Relaxed structures: TiSHCl

Biaxial strain was applied to TiSHCl in the (0001) plane. Positive strain is tensile. Indices refer to the conventional cell of the ordered crystal (R3m). The atoms and the rest of the lattice relaxed, so that the only stress is the imposed one.

TiSHCl (R3m), relaxed in HSE06+D3 (VASP):
{"group": "R3m", "cell": {"a": 3.24, "c": 19.263}, "sites": [["Cl", "3a", 0, 0, 0.2443], ["H", "3a", 0, 0, 0.6645], ["S", "3a", 0, 0, 0.4121], ["Ti", "3a", 0, 0, 0.9989]]}

TiSHCl (R3m), relaxed in LDA (VASP):
{"group": "R3m", "cell": {"a": 3.213, "c": 18.463}, "sites": [["Cl", "3a", 0, 0, 0.2411], ["H", "3a", 0, 0, 0.666], ["S", "3a", 0, 0, 0.4152], ["Ti", "3a", 0, 0, 0.9975]]}

TiSHCl (R3m), -1.6% biaxial strain in the (0001) plane, relaxed in HSE06+D3 (VASP):
{"group": "R3m", "cell": {"a": 3.188, "c": 19.313}, "sites": [["Cl", "3a", 0, 0, 0.756], ["H", "3a", 0, 0, 0.3356], ["S", "3a", 0, 0, 0.5875], ["Ti", "3a", 0, 0, 0.0012]]}

TiSHCl (R3m), -1.6% biaxial strain in the (0001) plane, relaxed in rVV10 (our DFT code):
{"group": "R3m", "cell": {"a": 3.253, "c": 19.183}, "sites": [["Cl", "3a", 0, 0, 0.7584], ["H", "3a", 0, 0, 0.3357], ["S", "3a", 0, 0, 0.5849], ["Ti", "3a", 0, 0, 0.0011]]}

TiSHCl (R3m), -1.6% biaxial strain in the (0001) plane, relaxed in r2SCAN+D3(BJ) (our DFT code):
{"group": "R3m", "cell": {"a": 3.209, "c": 19.059}, "sites": [["Cl", "3a", 0, 0, 0.2423], ["H", "3a", 0, 0, 0.6644], ["S", "3a", 0, 0, 0.4143], ["Ti", "3a", 0, 0, 0.9988]]}

TiSHCl (R3m), -1.6% biaxial strain in the (0001) plane, relaxed in LDA (VASP):
{"group": "R3m", "cell": {"a": 3.162, "c": 18.603}, "sites": [["Cl", "3a", 0, 0, 0.2411], ["H", "3a", 0, 0, 0.6659], ["S", "3a", 0, 0, 0.4152], ["Ti", "3a", 0, 0, 0.9975]]}

TiSHCl (R3m), -0.8% biaxial strain in the (0001) plane, relaxed in HSE06+D3 (VASP):
{"group": "R3m", "cell": {"a": 3.214, "c": 19.301}, "sites": [["Cl", "3a", 0, 0, 0.7558], ["H", "3a", 0, 0, 0.3356], ["S", "3a", 0, 0, 0.5877], ["Ti", "3a", 0, 0, 0.0011]]}

TiSHCl (R3m), -0.8% biaxial strain in the (0001) plane, relaxed in rVV10 (our DFT code):
{"group": "R3m", "cell": {"a": 3.28, "c": 19.115}, "sites": [["Cl", "3a", 0, 0, 0.2415], ["H", "3a", 0, 0, 0.6643], ["S", "3a", 0, 0, 0.415], ["Ti", "3a", 0, 0, 0.9989]]}

TiSHCl (R3m), -0.8% biaxial strain in the (0001) plane, relaxed in r2SCAN+D3(BJ) (our DFT code):
{"group": "R3m", "cell": {"a": 3.235, "c": 19.009}, "sites": [["Cl", "3a", 0, 0, 0.2424], ["H", "3a", 0, 0, 0.6645], ["S", "3a", 0, 0, 0.4141], ["Ti", "3a", 0, 0, 0.9988]]}

TiSHCl (R3m), -0.8% biaxial strain in the (0001) plane, relaxed in LDA (VASP):
{"group": "R3m", "cell": {"a": 3.188, "c": 18.531}, "sites": [["Cl", "3a", 0, 0, 0.7589], ["H", "3a", 0, 0, 0.334], ["S", "3a", 0, 0, 0.5848], ["Ti", "3a", 0, 0, 0.0025]]}

TiSHCl (R3m), +0.8% biaxial strain in the (0001) plane, relaxed in HSE06+D3 (VASP):
{"group": "R3m", "cell": {"a": 3.266, "c": 19.216}, "sites": [["Cl", "3a", 0, 0, 0.7556], ["H", "3a", 0, 0, 0.3355], ["S", "3a", 0, 0, 0.588], ["Ti", "3a", 0, 0, 0.001]]}

TiSHCl (R3m), +0.8% biaxial strain in the (0001) plane, relaxed in rVV10 (our DFT code):
{"group": "R3m", "cell": {"a": 3.333, "c": 18.984}, "sites": [["Cl", "3a", 0, 0, 0.7585], ["H", "3a", 0, 0, 0.3356], ["S", "3a", 0, 0, 0.5851], ["Ti", "3a", 0, 0, 0.001]]}

TiSHCl (R3m), +0.8% biaxial strain in the (0001) plane, relaxed in r2SCAN+D3(BJ) (our DFT code):
{"group": "R3m", "cell": {"a": 3.288, "c": 18.908}, "sites": [["Cl", "3a", 0, 0, 0.2425], ["H", "3a", 0, 0, 0.6646], ["S", "3a", 0, 0, 0.4139], ["Ti", "3a", 0, 0, 0.9989]]}

TiSHCl (R3m), +0.8% biaxial strain in the (0001) plane, relaxed in LDA (VASP):
{"group": "R3m", "cell": {"a": 3.239, "c": 18.392}, "sites": [["Cl", "3a", 0, 0, 0.2411], ["H", "3a", 0, 0, 0.666], ["S", "3a", 0, 0, 0.4151], ["Ti", "3a", 0, 0, 0.9976]]}

TiSHCl (R3m), +1.6% biaxial strain in the (0001) plane, relaxed in HSE06+D3 (VASP):
{"group": "R3m", "cell": {"a": 3.292, "c": 19.171}, "sites": [["Cl", "3a", 0, 0, 0.7555], ["H", "3a", 0, 0, 0.3355], ["S", "3a", 0, 0, 0.5882], ["Ti", "3a", 0, 0, 0.001]]}

TiSHCl (R3m), +1.6% biaxial strain in the (0001) plane, relaxed in rVV10 (our DFT code):
{"group": "R3m", "cell": {"a": 3.359, "c": 18.919}, "sites": [["Cl", "3a", 0, 0, 0.2415], ["H", "3a", 0, 0, 0.6645], ["S", "3a", 0, 0, 0.4148], ["Ti", "3a", 0, 0, 0.999]]}

TiSHCl (R3m), +1.6% biaxial strain in the (0001) plane, relaxed in r2SCAN+D3(BJ) (our DFT code):
{"group": "R3m", "cell": {"a": 3.314, "c": 18.858}, "sites": [["Cl", "3a", 0, 0, 0.2425], ["H", "3a", 0, 0, 0.6646], ["S", "3a", 0, 0, 0.4138], ["Ti", "3a", 0, 0, 0.9989]]}

TiSHCl (R3m), +1.6% biaxial strain in the (0001) plane, relaxed in LDA (VASP):
{"group": "R3m", "cell": {"a": 3.265, "c": 18.324}, "sites": [["Cl", "3a", 0, 0, 0.7589], ["H", "3a", 0, 0, 0.3339], ["S", "3a", 0, 0, 0.5849], ["Ti", "3a", 0, 0, 0.0024]]}

TiSHCl (R3m), +1.6% biaxial strain in the (0001) plane, other dimensions held, relaxed in HSE06+D3 (VASP):
{"group": "R3m", "cell": {"a": 3.292, "c": 19.261}, "sites": [["Cl", "3a", 0, 0, 0.7552], ["H", "3a", 0, 0, 0.3355], ["S", "3a", 0, 0, 0.5885], ["Ti", "3a", 0, 0, 0.001]]}

TiSHCl (R3m), +1.6% biaxial strain in the (0001) plane, other dimensions held, relaxed in rVV10 (our DFT code):
{"group": "R3m", "cell": {"a": 3.359, "c": 19.05}, "sites": [["Cl", "3a", 0, 0, 0.242], ["H", "3a", 0, 0, 0.6644], ["S", "3a", 0, 0, 0.4143], ["Ti", "3a", 0, 0, 0.999]]}

TiSHCl (R3m), +1.6% biaxial strain in the (0001) plane, other dimensions held, relaxed in r2SCAN+D3(BJ) (our DFT code):
{"group": "R3m", "cell": {"a": 3.314, "c": 18.958}, "sites": [["Cl", "3a", 0, 0, 0.2429], ["H", "3a", 0, 0, 0.6646], ["S", "3a", 0, 0, 0.4134], ["Ti", "3a", 0, 0, 0.9989]]}

TiSHCl (R3m), +1.6% biaxial strain in the (0001) plane, other dimensions held, relaxed in LDA (VASP):
{"group": "R3m", "cell": {"a": 3.265, "c": 18.462}, "sites": [["Cl", "3a", 0, 0, 0.7583], ["H", "3a", 0, 0, 0.334], ["S", "3a", 0, 0, 0.5855], ["Ti", "3a", 0, 0, 0.0024]]}
